Relaxed structures: GeSi5N8

The amount of Al in GeSi5N8 was varied, by putting it in place of one Si atom (site 2 of 2) in cells of 28 and 14 atoms. In each cell the atoms and the lattice relaxed.

Al substituting for Si (site 2 of 2) in GeSi5N8 (I-4), 10% Al, spin-polarized, relaxed in r2SCAN (our DFT code):
{"group": "P-4", "cell": {"a": 6.511, "c": 6.585}, "sites": [["Al", "1d", 0.5, 0.5, 0.5], ["Ge", "2g", 0, 0.5, 0.254], ["N", "4h", 0.0363, 0.7839, 0.848], ["N", "4h", 0.037, 0.7296, 0.4129], ["N", "4h", 0.2281, 0.4664, 0.0917], ["N", "4h", 0.2652, 0.467, 0.6623], ["Si", "1a", 0, 0, 0], ["Si", "4h", 0.1156, 0.2515, 0.6304], ["Si", "4h", 0.2482, 0.6199, 0.8752]]}

Al substituting for Si (site 2 of 2) in GeSi5N8 (I-4), 10% Al, spin-polarized, relaxed in PBEsol (VASP):
{"group": "P-4", "cell": {"a": 6.52, "c": 6.603}, "sites": [["Al", "1d", 0.5, 0.5, 0.5], ["Ge", "2g", 0, 0.5, 0.2542], ["N", "4h", 0.0359, 0.7834, 0.8485], ["N", "4h", 0.0365, 0.7302, 0.4121], ["N", "4h", 0.2284, 0.467, 0.0923], ["N", "4h", 0.2647, 0.4678, 0.6615], ["Si", "1a", 0, 0, 0], ["Si", "4h", 0.1152, 0.2517, 0.6303], ["Si", "4h", 0.2482, 0.6197, 0.8752]]}

Al substituting for Si (site 2 of 2) in GeSi5N8 (I-4), 20% Al, spin-polarized, relaxed in r2SCAN (our DFT code):
{"group": "I-4", "cell": {"a": 6.541, "c": 6.628}, "sites": [["Al", "2d", 0, 0.5, 0.75], ["Ge", "2a", 0, 0, 0], ["N", "8g", 0.036, 0.7704, 0.1595], ["N", "8g", 0.037, 0.7297, 0.5899], ["Si", "8g", 0.1151, 0.2471, 0.3784]]}

Al substituting for Si (site 2 of 2) in GeSi5N8 (I-4), 20% Al, spin-polarized, relaxed in PBEsol (VASP):
{"group": "I-4", "cell": {"a": 6.549, "c": 6.646}, "sites": [["Al", "2d", 0, 0.5, 0.75], ["Ge", "2a", 0, 0, 0], ["N", "8g", 0.0355, 0.7699, 0.1589], ["N", "8g", 0.0364, 0.7301, 0.5907], ["Si", "8g", 0.1147, 0.2471, 0.3784]]}
